Relaxed structures: Sb2Te3

In Sb2Te3, every Te atom was replaced by S or Se. Each began in the structure of Sb2Te3, and the atoms and the lattice relaxed within its symmetry.

Sb2Te3 (C2/m), unstable to distortion according to a learned potential, relaxed in PBE+D3(BJ) (VASP):
{"group": "C2/m", "cell": {"a": 15.151, "b": 4.242, "c": 9.627, "beta": 94.64}, "sites": [["Sb", "4i", 0.0202, 0, 0.7895], ["Sb", "4i", 0.2288, 0, 0.1959], ["Te", "4i", 0.0737, 0.5, 0.3722], ["Te", "4i", 0.1341, 0.5, 0.9951], ["Te", "4i", 0.1728, 0, 0.6278]]}

Sb2Se3 (C2/m), unstable to distortion according to a learned potential, relaxed in PBE+D3(BJ) (VASP):
{"group": "C2/m", "cell": {"a": 14.386, "b": 3.962, "c": 9.19, "beta": 94.81}, "sites": [["Sb", "4i", 0.0177, 0, 0.7912], ["Sb", "4i", 0.2333, 0, 0.1968], ["Se", "4i", 0.0701, 0.5, 0.3648], ["Se", "4i", 0.1389, 0.5, 0.9946], ["Se", "4i", 0.167, 0, 0.6368]]}
